Monoclinic TaNbSb2 from first principles

TaNbSb2 was modelled from TaNbP2 (Cm; itself made from NbP by substitution) by replacing P by Sb.

Method
PBEsol: plane-wave DFT, gave the structure
PET-OMAD-S: machine-learned potential, relaxed for itself

Computing times, on virtual CPUs of a shared Intel Xeon (Granite Rapids) server
Method | k-points | One run
PBEsol | 7×7×3 | 2 min on 1 CPU
PET-OMAD-S | n/a | under 1 s on 1 CPU
One run is the wall time to compute the 8-atom cell from scratch, at fixed geometry with those k-points, plus any analysis of its bands, orbitals and charges, which differs between methods.

Structure
The crystal is monoclinic (Cm). Its primitive cell in extended XYZ format, in Å:
8
Lattice="0 -3.6897 0 -6.3153 1.8449 0.091 2.0802 0 -7.1268" pbc="T T T"
Sb -3.303 -1.845 -6.762
Sb -1.959 -1.845 -0.567
Sb -4.334 -1.845 -3.199
Sb -0.92 -1.845 -4.139
Nb -4.736 0 -5.249
Nb -1.318 0 -6.189
Ta -5.782 0 -1.686
Ta -2.348 0 -2.615

Ta has 6 Sb at 2.77 to 2.79 Å; Nb has 6 Sb at 2.77 to 2.79 Å.

Properties
Formation energy (eV/atom): PBEsol gives −0.110, PET-OMAD-S gives −0.128
Volume per atom (Å³): PBEsol gives 20.67, PET-OMAD-S gives 20.73
Bulk modulus (GPa): PBEsol gives 144, PET-OMAD-S gives 140
Highest TO phonon at Γ (cm⁻¹): PBEsol gives 240, PET-OMAD-S gives 245

It has no band gap in PBEsol.

Stability
At 0 K, PBEsol finds no imaginary vibration at the zone centre.